Trigonal TiRuO4 from first principles

This crystal was derived from HfRuO4 (R-3m; itself made from RuO2 by substitution) by replacing Hf by Ti.

We optimised the atoms and lattice with plane-wave PBEsol in Quantum ESPRESSO, keeping the symmetry. We then ran all-electron revPBE (FLEUR) on the result. For comparison we relaxed it with the machine-learned potential MACE-MPA-0.

Computing times, on virtual CPUs of a shared server
Method | k-points | One run
PBEsol (Quantum ESPRESSO) | 13×13×13 | 2.4 min on 6 CPUs
revPBE (FLEUR) | 13×13×13 | not given
MACE-MPA-0 | n/a | under 1 s on 1 CPU
One run is the wall time to compute the 6-atom cell from scratch, at fixed geometry with those k-points, plus any analysis of its bands, orbitals and charges, which differs between methods.

In PBEsol, the valence edge lies off the points of symmetry and was only roughly located, which at times puts the hole mass 10% or more off.

The crystal is trigonal (R-3m). Its primitive cell in fractional coordinates:
a, b, c = 3.354, 3.354, 5.928 Å; α, β, γ = 90°, 106.43°, 120°
O 0.2502 0.1251 0.3753
O 0.7538 0.3769 0.1307
O 0.2462 0.6231 0.8693
O 0.7498 0.8749 0.6247
Ru 0 0.5 0.5
Ti 0 0 0

Ti has 8 O at 2.07 to 2.10 Å; Ru has 8 O at 2.06 to 2.07 Å.

At 0 K, PBEsol finds it unstable, with imaginary vibration at the zone centre (down to 46i cm⁻¹).

Band gap (eV): PBEsol gives 0.44, revPBE gives 0.53
Formation energy (eV/atom): PBEsol gives −1.920, MACE-MPA-0 gives −1.833
Volume per atom (Å³): PBEsol gives 9.09, MACE-MPA-0 gives 9.71
Bulk modulus (GPa): PBEsol gives 295, MACE-MPA-0 gives 257
Harmonic-mean electron mass (m_e): PBEsol gives 1.152
Harmonic-mean hole mass (m_e): PBEsol gives 1.13
Shear modulus (GPa): PBEsol gives 162, MACE-MPA-0 gives 75
Debye temperature from elasticity (K): PBEsol gives 794, MACE-MPA-0 gives 552
Highest TO phonon at Γ (cm⁻¹): PBEsol gives 612, MACE-MPA-0 gives 522

In PBEsol the gap is indirect; the valence edge is mainly Ru d and O p; the conduction edge is mainly Ti d.